Monoclinic TaNbMo2As8 from first principles

This crystal was derived from NbAs2 (C2/m) by making a 1 + 1 superlattice of Nb and Mo (010) planes, then replacing 50% of the Nb by Ta in an ordered pattern.

We optimised the atoms and lattice with plane-wave r2SCAN in our DFT code, keeping the symmetry. For comparison we relaxed it with the hybrid HSE06 (our DFT code), PBEsol (our DFT code) and the machine-learned potential MACE-MPA-0.

Computing times, on virtual CPUs of a shared AMD EPYC server
Method | k-points | One run
r2SCAN (our DFT code) | 9×4×4 | 3.5 min on 1 CPU
r2SCAN (VASP) | 9×4×4 | not given
PBEsol (our DFT code) | 9×4×4 | 2.1 min on 1 CPU
mBEEF (VASP) | 9×4×4 | not given
rSCAN (VASP) | 9×4×4 | not given
HSE06 (our DFT code) | 9×4×4 | 3.5 min on 8 CPUs
MACE-MPA-0 | n/a | under 1 s on 1 CPU
One run is the wall time to compute the 12-atom cell from scratch, at fixed geometry with those k-points, plus any analysis of its bands, orbitals and charges, which differs between methods.

HSE06 tends to make a metal's bands too wide and its moments too large, so a GGA is often nearer to measurement. The density of states is a broadened average over interpolated bands, and can be 20% or more from the value at the Fermi level itself. The k-mesh alone can make changes of about 3% in the density of states, so its trend here is hardly resolved.

The crystal is monoclinic (Pm). Its primitive cell in extended XYZ format, in Å:
12
Lattice="-3.3774 0 0 0 -2.9056 7.2092 0 8.6534 0.0039" pbc="T T T"
As 0 6.313 2.765
As -1.689 0.492 6.41
As 0 -0.566 4.437
As -1.689 5.264 0.805
As 0 3.147 5.071
As -1.689 0.212 1.425
As 0 2.587 2.148
As -1.689 5.543 5.789
Mo 0 7.186 0.315
Mo 0 -1.433 6.898
Ta -1.689 1.384 3.91
Nb -1.689 4.358 3.305

Property | r2SCAN | HSE06 | PBEsol | MACE-MPA-0
Formation energy (eV/atom) | −0.416 | −0.472 | −0.424 | −0.387
Volume per atom (Å³) | 17.56 | 17.18 | 17.11 | 17.60
Bulk modulus (GPa) | n/a | n/a | 148 | 151
Density of states within 0.4 eV of E_F (states/eV per atom) | 0.33 | 0.23 | 0.35 | n/a
Shear modulus (GPa) | n/a | n/a | 92 | 85
Debye temperature from elasticity (K) | n/a | n/a | 419 | 406

It has no band gap in r2SCAN. It has none in HSE06 either.

At 0 K, PBEsol finds no imaginary vibration at the zone centre.